Relaxed structures: GaAs

In GaAs, one Ga atom in 16 was replaced by V, W or Ir. All runs used one cell of 32 atoms, in which the atoms and the lattice relaxed.

V substituting for Ga in GaAs (Pa-3), 1 in 16, spin-polarized, relaxed in r2SCAN (VASP):
{"group": "R3", "cell": {"a": 9.873, "c": 23.967}, "sites": [["As", "3a", 0, 0, 0.1774], ["As", "3a", 0, 0, 0.32], ["As", "3a", 0, 0, 0.6798], ["As", "3a", 0, 0, 0.8289], ["As", "9b", 0.0221, 0.2641, 0.939], ["As", "9b", 0.0232, 0.2614, 0.4401], ["As", "9b", 0.095, 0.6888, 0.2258], ["As", "9b", 0.0959, 0.6936, 0.7257], ["Ga", "3a", 0, 0, 0.0767], ["Ga", "3a", 0, 0, 0.4208], ["Ga", "3a", 0, 0, 0.5791], ["Ga", "9b", 0.0391, 0.2697, 0.6919], ["Ga", "9b", 0.0458, 0.271, 0.1923], ["Ga", "9b", 0.1038, 0.7098, 0.9731], ["Ga", "9b", 0.1093, 0.7103, 0.4742], ["V", "3a", 0, 0, 0.9311]]}

V substituting for Ga in GaAs (Pa-3), 1 in 16, spin-polarized, relaxed in PBEsol (GPAW):
{"group": "R3", "cell": {"a": 9.853, "c": 23.847}, "sites": [["As", "3a", 0, 0, 0.1767], ["As", "3a", 0, 0, 0.3167], ["As", "3a", 0, 0, 0.6834], ["As", "3a", 0, 0, 0.838], ["As", "9b", 0.0165, 0.2573, 0.9368], ["As", "9b", 0.0209, 0.2596, 0.4386], ["As", "9b", 0.0934, 0.6912, 0.7263], ["As", "9b", 0.0954, 0.6863, 0.2259], ["Ga", "3a", 0, 0, 0.0742], ["Ga", "3a", 0, 0, 0.4192], ["Ga", "3a", 0, 0, 0.581], ["Ga", "9b", 0.039, 0.2704, 0.6905], ["Ga", "9b", 0.046, 0.2711, 0.1911], ["Ga", "9b", 0.1027, 0.7108, 0.9724], ["Ga", "9b", 0.1138, 0.7105, 0.4749], ["V", "3a", 0, 0, 0.9414]]}

W substituting for Ga in GaAs (Pa-3), 1 in 16, spin-polarized, relaxed in r2SCAN (VASP):
{"group": "R3", "cell": {"a": 9.911, "c": 23.796}, "sites": [["As", "3a", 0, 0, 0.1673], ["As", "3a", 0, 0, 0.3177], ["As", "3a", 0, 0, 0.6819], ["As", "3a", 0, 0, 0.8354], ["As", "9b", 0.0237, 0.2613, 0.4398], ["As", "9b", 0.0264, 0.2653, 0.9392], ["As", "9b", 0.0904, 0.694, 0.7272], ["As", "9b", 0.0993, 0.6927, 0.2261], ["Ga", "3a", 0, 0, 0.062], ["Ga", "3a", 0, 0, 0.4197], ["Ga", "3a", 0, 0, 0.5803], ["Ga", "9b", 0.0402, 0.269, 0.6925], ["Ga", "9b", 0.0447, 0.2661, 0.19], ["Ga", "9b", 0.0988, 0.7029, 0.9741], ["Ga", "9b", 0.1126, 0.7125, 0.4761], ["W", "3a", 0, 0, 0.9406]]}

W substituting for Ga in GaAs (Pa-3), 1 in 16, spin-polarized, relaxed in PBEsol (GPAW) (doubtful):
{"group": "R3", "cell": {"a": 9.856, "c": 23.881}, "sites": [["As", "3a", 0, 0, 0.1714], ["As", "3a", 0, 0, 0.3162], ["As", "3a", 0, 0, 0.6848], ["As", "3a", 0, 0, 0.8429], ["As", "9b", 0.016, 0.2565, 0.9374], ["As", "9b", 0.0264, 0.2617, 0.439], ["As", "9b", 0.0926, 0.6912, 0.7257], ["As", "9b", 0.0995, 0.6916, 0.2258], ["Ga", "3a", 0, 0, 0.068], ["Ga", "3a", 0, 0, 0.4188], ["Ga", "3a", 0, 0, 0.5824], ["Ga", "9b", 0.0373, 0.2686, 0.6911], ["Ga", "9b", 0.0417, 0.2685, 0.1895], ["Ga", "9b", 0.1005, 0.7079, 0.9721], ["Ga", "9b", 0.1099, 0.7045, 0.4761], ["W", "3a", 0, 0, 0.9456]]}

Ir substituting for Ga in GaAs (Pa-3), 1 in 16, relaxed in r2SCAN (VASP):
{"group": "R3", "cell": {"a": 9.867, "c": 23.715}, "sites": [["As", "3a", 0, 0, 0.1658], ["As", "3a", 0, 0, 0.3168], ["As", "3a", 0, 0, 0.6837], ["As", "3a", 0, 0, 0.8378], ["As", "9b", 0.0247, 0.2571, 0.9391], ["As", "9b", 0.0252, 0.2614, 0.44], ["As", "9b", 0.0914, 0.6945, 0.7274], ["As", "9b", 0.1015, 0.6958, 0.2266], ["Ga", "3a", 0, 0, 0.0572], ["Ga", "3a", 0, 0, 0.4194], ["Ga", "3a", 0, 0, 0.5812], ["Ga", "9b", 0.0385, 0.2696, 0.6918], ["Ga", "9b", 0.039, 0.2648, 0.1902], ["Ga", "9b", 0.0995, 0.7045, 0.9741], ["Ga", "9b", 0.11, 0.7096, 0.4769], ["Ir", "3a", 0, 0, 0.94]]}

Ir substituting for Ga in GaAs (Pa-3), 1 in 16, relaxed in PBEsol (GPAW):
{"group": "R3", "cell": {"a": 9.845, "c": 23.704}, "sites": [["As", "3a", 0, 0, 0.1628], ["As", "3a", 0, 0, 0.3131], ["As", "3a", 0, 0, 0.6871], ["As", "3a", 0, 0, 0.838], ["As", "9b", 0.0182, 0.2572, 0.4393], ["As", "9b", 0.0196, 0.2532, 0.9384], ["As", "9b", 0.0888, 0.6894, 0.7295], ["As", "9b", 0.0999, 0.6914, 0.2274], ["Ga", "3a", 0, 0, 0.0506], ["Ga", "3a", 0, 0, 0.4172], ["Ga", "3a", 0, 0, 0.5834], ["Ga", "9b", 0.0399, 0.2633, 0.1906], ["Ga", "9b", 0.0405, 0.271, 0.6921], ["Ga", "9b", 0.0983, 0.705, 0.9748], ["Ga", "9b", 0.1139, 0.7137, 0.4769], ["Ir", "3a", 0, 0, 0.9407]]}
